Computed properties of Rh3Cu2 (R-3m)

Rh3Cu2 was derived from Ni3Cu2 (R-3m) by replacing Ni by Pd, then replacing Pd by Rh.

We optimised the atoms and lattice with plane-wave r2SCAN in our DFT code, keeping the symmetry. For comparison we relaxed it with the hybrid HSE06 (our DFT code), PBEsol (our DFT code) and the machine-learned potential PET-OMAD-S.

Computing times, on virtual CPUs of a shared AMD EPYC server
Method | k-points | One run
r2SCAN (our DFT code) | 15×15×15 | 1.9 min on 1 CPU
PBEsol (our DFT code) | 15×15×15 | 69 s on 1 CPU
r2SCAN+SOC (our DFT code) | 15×15×15 | 2.3 min on 2 CPUs
TM (VASP) | 15×15×15 | not given
HSE06 (our DFT code) | 12×12×12 | 35 s on 16 CPUs
PET-OMAD-S | n/a | under 1 s on 1 CPU
One run is the wall time to compute the 5-atom cell from scratch, at fixed geometry with those k-points, plus any analysis of its bands, orbitals and charges, which differs between methods.

HSE06 tends to make a metal's bands too wide and its moments too large, so a GGA is often nearer to measurement. The density of states is a broadened average over interpolated bands, and can be 20% or more from the value at the Fermi level itself.

data_Rh3Cu2
_symmetry_space_group_name_H-M 'R-3m'
_symmetry_Int_Tables_number 166
_cell_length_a 2.663
_cell_length_b 2.663
_cell_length_c 31.722
_cell_angle_alpha 90
_cell_angle_beta 90
_cell_angle_gamma 120
loop_
_atom_site_label
_atom_site_fract_x
_atom_site_fract_y
_atom_site_fract_z
Rh1 0 0 0
Rh2 0 0 0.4022
Cu1 0 0 0.1977

Formation energy (eV/atom): r2SCAN gives 0.038, HSE06 gives 0.033, PBEsol gives 0.043, PET-OMAD-S gives 0.033
Volume per atom (Å³): r2SCAN gives 12.99, HSE06 gives 13.02, PBEsol gives 12.80, PET-OMAD-S gives 12.80
Bulk modulus (GPa): r2SCAN gives 225, HSE06 gives 210, PBEsol gives 235, PET-OMAD-S gives 228
Density of states at E_F (states/eV per atom): r2SCAN gives 1.03, HSE06 gives 0.71, PBEsol gives 1.06
Shear modulus (GPa): r2SCAN gives 106, HSE06 gives 104, PBEsol gives 113, PET-OMAD-S gives 112
Debye temperature from elasticity (K): r2SCAN gives 436, HSE06 gives 432, PBEsol gives 449, PET-OMAD-S gives 447

It has no band gap in r2SCAN, and the states at the Fermi level are mainly Rh d. It has none in HSE06 either.

At 0 K, PBEsol finds no imaginary vibration at the zone centre. In r2SCAN it is unstable against its elements.